Computed properties of Cd4Mg2S5Te (P3m1)

Cd4Mg2S5Te was derived from Cd4Zn2S5Te (P3m1; itself made from CdS by substitution) by replacing Zn by Mg.

How was it computed?
PBE: plane-wave DFT (our DFT code), gave the structure
HSE03: hybrid DFT (VASP), at the PBE geometry
PET-MAD-S 1.6+D3(BJ): machine-learned potential, relaxed for itself

Computing times, on virtual CPUs of a shared Intel Xeon (Granite Rapids) server
Method | k-points | One run
PBE (our DFT code) | 7×7×1 | 87 s on 1 CPU
r2SCAN (VASP) | 7×7×1 | not given
HSE03 (VASP) | 4×4×1 | not given
PET-MAD-S 1.6+D3(BJ) | n/a | under 1 s on 1 CPU
One run is the wall time to compute the 12-atom cell from scratch, at fixed geometry with those k-points, plus any analysis of its bands, orbitals and charges, which differs between methods.

Spin-orbit coupling is left out of the properties listed below, though the crystal holds Te. The formation energy's elemental references include the S8 molecule.

Where are the atoms?
The crystal is trigonal (P3m1). Its primitive cell in POSCAR format:
Cd4Mg2S5Te
1.0
4.2254 0 0
-2.1127 3.6593 0
0 0 20.7064
S Mg Cd Te
5 2 4 1
Direct
0.3333 0.6667 0.2988
0.6667 0.3333 0.4632
0 0 0.6273
0.3333 0.6667 0.792
0.6667 0.3333 0.9443
0.3333 0.6667 0.1801
0.6667 0.3333 0.8255
0 0 0.9854
0.6667 0.3333 0.3394
0 0 0.5035
0.3333 0.6667 0.6681
0 0 0.1224

What is known of its stability?
At 0 K, PBE finds no imaginary vibration at the zone centre.

What does the calculation predict?
Property | Method and value
Band gap (eV) | PBE gives 0.36, HSE03 gives 1.03
Formation energy (eV/atom) | PBE gives −0.814, PET-MAD-S 1.6+D3(BJ) gives −1.028
Volume per atom (Å³) | PBE gives 26.68, PET-MAD-S 1.6+D3(BJ) gives 25.58
Bulk modulus (GPa) | PBE gives 49, PET-MAD-S 1.6+D3(BJ) gives 56
Harmonic-mean electron mass (m_e) | PBE gives 0.150
Harmonic-mean hole mass (m_e) | PBE gives 0.44

In PBE the gap is direct; the valence edge is mainly Te p; the conduction edge is mainly Cd s and S s.